Relaxed structures: NiAu5

In NiAu5, every Ni atom was replaced by Co, Cu or Pd. Each began in the structure of NiAu5, and the atoms and the lattice relaxed within its symmetry.

CoAu5 (C2/m), spin-polarized, relaxed in PBEsol (VASP) (doubtful: two programs disagree under PBEsol):
{"group": "C2/m", "cell": {"a": 9.429, "b": 2.833, "c": 7.897, "beta": 114.27}, "sites": [["Au", "2c", 0, 0, 0.5], ["Au", "4i", 0.1576, 0.5, 0.8427], ["Au", "4i", 0.1663, 0.5, 0.3182], ["Co", "2a", 0, 0, 0]]}

CuAu5 (C2/m), relaxed in r2SCAN (VASP):
{"group": "C2/m", "cell": {"a": 9.65, "b": 2.928, "c": 7.706, "beta": 113.38}, "sites": [["Au", "2c", 0, 0, 0.5], ["Au", "4i", 0.1545, 0.5, 0.8431], ["Au", "4i", 0.1671, 0.5, 0.3172], ["Cu", "2a", 0, 0, 0]]}

CuAu5 (C2/m), relaxed in PBEsol (VASP):
{"group": "C2/m", "cell": {"a": 9.535, "b": 2.897, "c": 7.646, "beta": 113.48}, "sites": [["Au", "2c", 0, 0, 0.5], ["Au", "4i", 0.1555, 0.5, 0.8425], ["Au", "4i", 0.1674, 0.5, 0.3189], ["Cu", "2a", 0, 0, 0]]}

PdAu5 (C2/m), relaxed in r2SCAN (VASP):
{"group": "C2/m", "cell": {"a": 9.525, "b": 2.972, "c": 7.99, "beta": 114.76}, "sites": [["Au", "2c", 0, 0, 0.5], ["Au", "4i", 0.1653, 0.5, 0.8368], ["Au", "4i", 0.1659, 0.5, 0.3284], ["Pd", "2a", 0, 0, 0]]}

PdAu5 (C2/m), relaxed in PBEsol (VASP):
{"group": "C2/m", "cell": {"a": 9.474, "b": 2.874, "c": 8.045, "beta": 115.12}, "sites": [["Au", "2c", 0, 0, 0.5], ["Au", "4i", 0.1651, 0.5, 0.8367], ["Au", "4i", 0.1661, 0.5, 0.3285], ["Pd", "2a", 0, 0, 0]]}

PdAu5 (C2/m), held on the lattice of NiAu5, relaxed in r2SCAN (VASP):
{"group": "C2/m", "cell": {"a": 9.66, "b": 2.956, "c": 7.482, "beta": 112.65}, "sites": [["Au", "2c", 0, 0, 0.5], ["Au", "4i", 0.165, 0.5, 0.8365], ["Au", "4i", 0.1657, 0.5, 0.3286], ["Pd", "2a", 0, 0, 0]]}

PdAu5 (C2/m), held on the lattice of NiAu5, relaxed in PBEsol (VASP):
{"group": "C2/m", "cell": {"a": 9.477, "b": 2.91, "c": 7.541, "beta": 113.19}, "sites": [["Au", "2c", 0, 0, 0.5], ["Au", "4i", 0.1651, 0.5, 0.8364], ["Au", "4i", 0.1659, 0.5, 0.3289], ["Pd", "2a", 0, 0, 0]]}
